Relaxed structures: CsBH2F2

The H and F atoms of CsBH2F2 were arranged in different patterns on the sites that they share. All patterns used one cell of 12 atoms with 8 of these sites, and the atoms and the lattice relaxed.

CsBH2F2 (Imm2), relaxed in HSE06 (our DFT code):
{"group": "Imm2", "cell": {"a": 5.0, "b": 5.714, "c": 7.581}, "sites": [["B", "2a", 0, 0, 0.4907], ["Cs", "2a", 0, 0, 0.0015], ["F", "4d", 0, 0.2019, 0.6032], ["H", "4c", 0.2049, 0, 0.4007]]}

CsBH2F2 (Imm2), relaxed in PBEsol (our DFT code):
{"group": "Imm2", "cell": {"a": 4.916, "b": 5.566, "c": 7.437}, "sites": [["B", "2a", 0, 0, 0.4904], ["Cs", "2a", 0, 0, 0.0018], ["F", "4d", 0, 0.2081, 0.6059], ["H", "4c", 0.2106, 0, 0.398]]}

CsBH2F2 (Imm2), relaxed in r2SCAN (our DFT code):
{"group": "Imm2", "cell": {"a": 4.957, "b": 5.59, "c": 7.491}, "sites": [["B", "2a", 0, 0, 0.4906], ["Cs", "2a", 0, 0, 0.9986], ["F", "4d", 0, 0.2067, 0.6055], ["H", "4c", 0.2068, 0, 0.3999]]}

CsBH2F2 (Imm2), relaxed in LDA (GPAW):
{"group": "Imm2", "cell": {"a": 4.764, "b": 5.331, "c": 7.181}, "sites": [["B", "2a", 0, 0, 0.4908], ["Cs", "2a", 0, 0, 0.9997], ["F", "4d", 0, 0.2152, 0.6098], ["H", "4c", 0.2169, 0, 0.395]]}

CsBH2F2 (P-4m2), Pmm2 order with 67% unlike pairs, relaxed in PBEsol (our DFT code):
{"group": "P-4m2", "cell": {"a": 5.259, "c": 7.419}, "sites": [["B", "2g", 0, 0.5, 0.785], ["Cs", "2g", 0, 0.5, 0.269], ["F", "4k", 0.2191, 0.5, 0.6696], ["H", "4j", 0, 0.3029, 0.8786]]}

CsBH2F2 (P-4m2), Pmm2 order with 67% unlike pairs, relaxed in r2SCAN (our DFT code):
{"group": "P-4m2", "cell": {"a": 5.292, "c": 7.488}, "sites": [["B", "2g", 0, 0.5, 0.7813], ["Cs", "2g", 0, 0.5, 0.2727], ["F", "4k", 0.2172, 0.5, 0.6666], ["H", "4j", 0, 0.306, 0.8729]]}

CsBH2F2 (P1), relaxed in PBEsol (our DFT code):
12
Lattice="3.5919 -3.5878 -0.133 3.8537 3.8494 0.121 -0.0295 0.2567 7.4258" pbc="T T T"
F 2.853 -0.562 0.744
F 4.483 1.055 0.809
H 6.687 0.97 3.006
H 4.544 3.132 3.106
Cs 3.677 0.127 3.695
B 3.836 3.846 3.834
F 0.849 0.859 4.531
H 3.151 3.131 4.583
F 4.504 -0.306 6.605
H 2.96 1.251 6.628
Cs 3.544 -3.233 7.256
B 3.642 0.534 7.364

CsBH2F2 (P1), relaxed in r2SCAN (our DFT code):
12
Lattice="3.6147 -3.6135 -0.1323 3.8747 3.8734 0.1198 -0.0301 0.2548 7.4755" pbc="T T T"
F 2.879 -0.57 0.745
F 4.501 1.046 0.805
H 6.743 0.98 3.037
H 4.556 3.171 3.132
Cs 3.696 0.114 3.712
B 3.856 3.877 3.855
F 0.854 0.858 4.559
H 3.173 3.172 4.597
F 4.523 -0.316 6.659
H 2.984 1.229 6.686
Cs 3.559 -3.254 7.303
B 3.661 0.523 7.413

CsBH2F2 (P1), relaxed in LDA (GPAW):
12
Lattice="3.4672 -3.4598 -0.1312 3.713 3.7056 0.1064 -0.0416 0.2405 7.1598" pbc="T T T"
F 2.732 -0.579 0.732
F 4.349 1.023 0.797
H 6.416 0.969 2.87
H 4.386 2.998 2.957
Cs 3.538 0.119 3.549
B 3.688 3.712 3.691
F 0.841 0.852 4.396
H 3.001 2.998 4.435
F 4.359 -0.344 6.344
H 2.821 1.21 6.353
Cs 3.403 -3.129 6.993
B 3.501 0.494 7.09

CsBH2F2 (P-4m2), Pmm2 order with 0% unlike pairs, relaxed in HSE06 (our DFT code):
{"group": "P-4m2", "cell": {"a": 5.402, "c": 7.614}, "sites": [["B", "1b", 0.5, 0.5, 0], ["B", "1d", 0, 0, 0.5], ["Cs", "1a", 0, 0, 0], ["Cs", "1c", 0.5, 0.5, 0.5], ["F", "4k", 0.2888, 0.5, 0.894], ["H", "4j", 0, 0.1859, 0.5931]]}

CsBH2F2 (P-4m2), Pmm2 order with 0% unlike pairs, relaxed in PBEsol (our DFT code):
{"group": "P-4m2", "cell": {"a": 5.299, "c": 7.465}, "sites": [["B", "1b", 0.5, 0.5, 0], ["B", "1d", 0, 0, 0.5], ["Cs", "1a", 0, 0, 0], ["Cs", "1c", 0.5, 0.5, 0.5], ["F", "4k", 0.2834, 0.5, 0.8912], ["H", "4j", 0, 0.1908, 0.5956]]}

CsBH2F2 (P-4m2), Pmm2 order with 0% unlike pairs, relaxed in r2SCAN (our DFT code):
{"group": "P-4m2", "cell": {"a": 5.325, "c": 7.516}, "sites": [["B", "1b", 0.5, 0.5, 0], ["B", "1d", 0, 0, 0.5], ["Cs", "1a", 0, 0, 0], ["Cs", "1c", 0.5, 0.5, 0.5], ["F", "4k", 0.2851, 0.5, 0.8924], ["H", "4j", 0, 0.1883, 0.5943]]}
